Relaxed structures: HfTi2VN4

In HfTi2VN4, one Ti atom in 8 (site 1 of 2) was replaced by Zr, Mo or Sn. All runs used one cell of 32 atoms, in which the atoms and the lattice relaxed.

HfTi2VN4 (P4mm), relaxed in r2SCAN+D3(BJ)-ATM:
{"group": "P4mm", "cell": {"a": 3.036, "c": 8.576}, "sites": [["Hf", "1a", 0, 0, 0.5061], ["N", "1a", 0, 0, 0.2443], ["N", "1a", 0, 0, 0.756], ["N", "1b", 0.5, 0.5, 0.4993], ["N", "1b", 0.5, 0.5, 0.9997], ["Ti", "1a", 0, 0, 0.9933], ["Ti", "1b", 0.5, 0.5, 0.2357], ["V", "1b", 0.5, 0.5, 0.7655]]}

Zr substituting for Ti (site 1 of 2) in HfTi2VN4 (P4mm), 1 in 8, relaxed in r2SCAN:
{"group": "I4mm", "cell": {"a": 6.116, "c": 17.296}, "sites": [["Hf", "2a", 0, 0, 0.2471], ["Hf", "2a", 0, 0, 0.7479], ["Hf", "4b", 0, 0.5, 0.2465], ["N", "2a", 0, 0, 0.1262], ["N", "2a", 0, 0, 0.3779], ["N", "2a", 0, 0, 0.6218], ["N", "2a", 0, 0, 0.8745], ["N", "4b", 0, 0.5, 0.1222], ["N", "4b", 0, 0.5, 0.3774], ["N", "8c", 0.2431, 0.2431, 0.4999], ["N", "8c", 0.2498, 0.2498, 0.7504], ["Ti", "2a", 0, 0, 0.503], ["Ti", "4b", 0, 0.5, 0.0039], ["Ti", "8c", 0.2469, 0.2469, 0.3809], ["V", "8c", 0.2437, 0.2437, 0.6184], ["Zr", "2a", 0, 0, 0.0032]]}

Zr substituting for Ti (site 1 of 2) in HfTi2VN4 (P4mm), 1 in 8, relaxed in PBEsol:
{"group": "I4mm", "cell": {"a": 6.079, "c": 17.161}, "sites": [["Hf", "2a", 0, 0, 0.248], ["Hf", "2a", 0, 0, 0.7479], ["Hf", "4b", 0, 0.5, 0.2471], ["N", "2a", 0, 0, 0.1262], ["N", "2a", 0, 0, 0.3783], ["N", "2a", 0, 0, 0.6214], ["N", "2a", 0, 0, 0.8745], ["N", "4b", 0, 0.5, 0.1219], ["N", "4b", 0, 0.5, 0.3777], ["N", "8c", 0.243, 0.243, 0.5005], ["N", "8c", 0.2498, 0.2498, 0.75], ["Ti", "2a", 0, 0, 0.5023], ["Ti", "4b", 0, 0.5, 0.003], ["Ti", "8c", 0.2474, 0.2474, 0.3803], ["V", "8c", 0.2438, 0.2438, 0.6191], ["Zr", "2a", 0, 0, 0.0027]]}

Zr substituting for Ti (site 1 of 2) in HfTi2VN4 (P4mm), 1 in 8, relaxed in r2SCAN+D3(BJ)-ATM:
{"group": "I4mm", "cell": {"a": 6.104, "c": 17.254}, "sites": [["Hf", "2a", 0, 0, 0.2472], ["Hf", "2a", 0, 0, 0.7478], ["Hf", "4b", 0, 0.5, 0.2466], ["N", "2a", 0, 0, 0.1262], ["N", "2a", 0, 0, 0.3779], ["N", "2a", 0, 0, 0.6217], ["N", "2a", 0, 0, 0.8745], ["N", "4b", 0, 0.5, 0.1222], ["N", "4b", 0, 0.5, 0.3774], ["N", "8c", 0.2431, 0.2431, 0.4999], ["N", "8c", 0.2498, 0.2498, 0.7504], ["Ti", "2a", 0, 0, 0.5028], ["Ti", "4b", 0, 0.5, 0.0038], ["Ti", "8c", 0.247, 0.247, 0.3807], ["V", "8c", 0.2438, 0.2438, 0.6187], ["Zr", "2a", 0, 0, 0.0031]]}

Mo substituting for Ti (site 1 of 2) in HfTi2VN4 (P4mm), 1 in 8, relaxed in r2SCAN:
{"group": "I4mm", "cell": {"a": 6.087, "c": 17.258}, "sites": [["Hf", "2a", 0, 0, 0.2461], ["Hf", "2a", 0, 0, 0.7475], ["Hf", "4b", 0, 0.5, 0.2468], ["Mo", "2a", 0, 0, 0.9957], ["N", "2a", 0, 0, 0.1215], ["N", "2a", 0, 0, 0.3778], ["N", "2a", 0, 0, 0.6227], ["N", "2a", 0, 0, 0.8722], ["N", "4b", 0, 0.5, 0.1226], ["N", "4b", 0, 0.5, 0.3782], ["N", "8c", 0.2452, 0.2452, 0.5007], ["N", "8c", 0.2492, 0.2492, 0.2506], ["Ti", "2a", 0, 0, 0.5051], ["Ti", "4b", 0, 0.5, 0.0044], ["Ti", "8c", 0.2451, 0.2451, 0.8829], ["V", "8c", 0.2405, 0.2405, 0.6176]]}

Mo substituting for Ti (site 1 of 2) in HfTi2VN4 (P4mm), 1 in 8, relaxed in PBEsol:
{"group": "I4mm", "cell": {"a": 6.051, "c": 17.097}, "sites": [["Hf", "2a", 0, 0, 0.2467], ["Hf", "2a", 0, 0, 0.748], ["Hf", "4b", 0, 0.5, 0.2476], ["Mo", "2a", 0, 0, 0.9985], ["N", "2a", 0, 0, 0.1218], ["N", "2a", 0, 0, 0.378], ["N", "2a", 0, 0, 0.6221], ["N", "2a", 0, 0, 0.8744], ["N", "4b", 0, 0.5, 0.122], ["N", "4b", 0, 0.5, 0.3784], ["N", "8c", 0.2459, 0.2459, 0.5011], ["N", "8c", 0.2496, 0.2496, 0.2502], ["Ti", "2a", 0, 0, 0.5036], ["Ti", "4b", 0, 0.5, 0.003], ["Ti", "8c", 0.2478, 0.2478, 0.8817], ["V", "8c", 0.2423, 0.2423, 0.6183]]}

Mo substituting for Ti (site 1 of 2) in HfTi2VN4 (P4mm), 1 in 8, relaxed in r2SCAN+D3(BJ)-ATM:
{"group": "I4mm", "cell": {"a": 6.074, "c": 17.214}, "sites": [["Hf", "2a", 0, 0, 0.2461], ["Hf", "2a", 0, 0, 0.7474], ["Hf", "4b", 0, 0.5, 0.2469], ["Mo", "2a", 0, 0, 0.996], ["N", "2a", 0, 0, 0.1215], ["N", "2a", 0, 0, 0.3778], ["N", "2a", 0, 0, 0.6226], ["N", "2a", 0, 0, 0.8724], ["N", "4b", 0, 0.5, 0.1225], ["N", "4b", 0, 0.5, 0.3782], ["N", "8c", 0.2451, 0.2451, 0.5008], ["N", "8c", 0.2493, 0.2493, 0.2506], ["Ti", "2a", 0, 0, 0.5049], ["Ti", "4b", 0, 0.5, 0.0043], ["Ti", "8c", 0.2454, 0.2454, 0.8828], ["V", "8c", 0.2408, 0.2408, 0.6177]]}

Sn substituting for Ti (site 1 of 2) in HfTi2VN4 (P4mm), 1 in 8, spin-polarized, relaxed in r2SCAN (doubtful: the cells may be in different spin or electronic states, so their differences needn't come from the stated change):
{"group": "I4mm", "cell": {"a": 6.174, "c": 17.261}, "sites": [["Hf", "2a", 0, 0, 0.2489], ["Hf", "2a", 0, 0, 0.7492], ["Hf", "4b", 0, 0.5, 0.247], ["N", "2a", 0, 0, 0.1216], ["N", "2a", 0, 0, 0.3773], ["N", "2a", 0, 0, 0.6216], ["N", "2a", 0, 0, 0.8769], ["N", "4b", 0, 0.5, 0.1221], ["N", "4b", 0, 0.5, 0.3773], ["N", "8c", 0.2487, 0.2487, 0.4998], ["N", "8c", 0.249, 0.249, 0.7505], ["Sn", "2a", 0, 0, 0.9994], ["Ti", "2a", 0, 0, 0.4996], ["Ti", "4b", 0, 0.5, 0.0033], ["Ti", "8c", 0.2357, 0.2357, 0.379], ["V", "8c", 0.2459, 0.2459, 0.6223]]}

Sn substituting for Ti (site 1 of 2) in HfTi2VN4 (P4mm), 1 in 8, spin-polarized, relaxed in PBEsol:
{"group": "I4mm", "cell": {"a": 6.108, "c": 17.093}, "sites": [["Hf", "2a", 0, 0, 0.2478], ["Hf", "2a", 0, 0, 0.7488], ["Hf", "4b", 0, 0.5, 0.2474], ["N", "2a", 0, 0, 0.122], ["N", "2a", 0, 0, 0.3777], ["N", "2a", 0, 0, 0.6211], ["N", "2a", 0, 0, 0.8771], ["N", "4b", 0, 0.5, 0.122], ["N", "4b", 0, 0.5, 0.3777], ["N", "8c", 0.2468, 0.2468, 0.501], ["N", "8c", 0.2494, 0.2494, 0.7496], ["Sn", "2a", 0, 0, 0.0007], ["Ti", "2a", 0, 0, 0.5003], ["Ti", "4b", 0, 0.5, 0.003], ["Ti", "8c", 0.2386, 0.2386, 0.3782], ["V", "8c", 0.2345, 0.2345, 0.6222]]}

Sn substituting for Ti (site 1 of 2) in HfTi2VN4 (P4mm), 1 in 8, spin-polarized, relaxed in r2SCAN+D3(BJ)-ATM (doubtful: the cells may be in different spin or electronic states, so their differences needn't come from the stated change):
{"group": "I4mm", "cell": {"a": 6.158, "c": 17.224}, "sites": [["Hf", "2a", 0, 0, 0.2489], ["Hf", "2a", 0, 0, 0.749], ["Hf", "4b", 0, 0.5, 0.247], ["N", "2a", 0, 0, 0.1216], ["N", "2a", 0, 0, 0.3773], ["N", "2a", 0, 0, 0.6215], ["N", "2a", 0, 0, 0.877], ["N", "4b", 0, 0.5, 0.122], ["N", "4b", 0, 0.5, 0.3774], ["N", "8c", 0.2486, 0.2486, 0.4998], ["N", "8c", 0.249, 0.249, 0.7504], ["Sn", "2a", 0, 0, 0.9995], ["Ti", "2a", 0, 0, 0.4997], ["Ti", "4b", 0, 0.5, 0.0032], ["Ti", "8c", 0.2361, 0.2361, 0.3789], ["V", "8c", 0.2458, 0.2458, 0.6224]]}
